Computed properties of Ga2Ge2TeS (P2/m)

This crystal was built from GaGeTe (R-3m) by replacing 50% of the Te by S in an ordered pattern.

We optimised the atoms and lattice with plane-wave rev-vdW-DF2 in VASP, keeping the symmetry. We then ran the hybrid HSE06+D3(BJ) (VASP) on the result. For comparison we relaxed it with the machine-learned potential PET-OMat-S+D3(BJ).

Computing times, on virtual CPUs of a shared AMD EPYC server
Method | k-points | One run
rev-vdW-DF2 (VASP) | 6×4×2 | not given
r2SCAN+D3(BJ) (GPAW) | 6×4×2 | 3.1 min on 2 CPUs
TASK (GPAW) | 6×4×2 | 2.4 min on 2 CPUs
HSE06+D3(BJ) (VASP) | 3×2×1 | not given
PET-OMat-S+D3(BJ) | n/a | under 1 s on 1 CPU
One run is the wall time to compute the 12-atom cell from scratch, at fixed geometry with those k-points, plus any analysis of its bands, orbitals and charges, which differs between methods.

Spin-orbit coupling is left out of the properties listed below, though the crystal holds Te. The formation energy's elemental references include the S8 molecule.

data_Ga2Ge2TeS
_symmetry_space_group_name_H-M 'P2/m'
_symmetry_Int_Tables_number 10
_cell_length_a 6.796
_cell_length_b 3.97
_cell_length_c 11.697
_cell_angle_alpha 90
_cell_angle_beta 104.35
_cell_angle_gamma 90
loop_
_atom_site_label
_atom_site_fract_x
_atom_site_fract_y
_atom_site_fract_z
Ga1 0.5516 0 0.2462
Ga2 0.0728 0.5 0.2463
Ge1 0.3494 0 0.5381
Ge2 0.1519 0.5 0.4628
S1 0.3602 0.5 0.165
Te1 0.8467 0 0.1281

At 0 K, PET-OMat-S+D3(BJ) finds no imaginary vibration in a supercell of 48 atoms.

Property | Method and value
Band gap (eV) | rev-vdW-DF2 gives 0.13, HSE06+D3(BJ) gives 0.85
Formation energy (eV/atom) | rev-vdW-DF2 gives −0.329, PET-OMat-S+D3(BJ) gives −0.326
Volume per atom (Å³) | rev-vdW-DF2 gives 25.48, PET-OMat-S+D3(BJ) gives 24.81
Bulk modulus (GPa) | PET-OMat-S+D3(BJ) gives 39

The rev-vdW-DF2 gap is so narrow that the bands may be crossed or inverted. TASK in the program GPAW disagrees on the band gap, giving 1.14 eV. The hybrid M06-HF in the program VASP has no result, as it failed a test of convergence.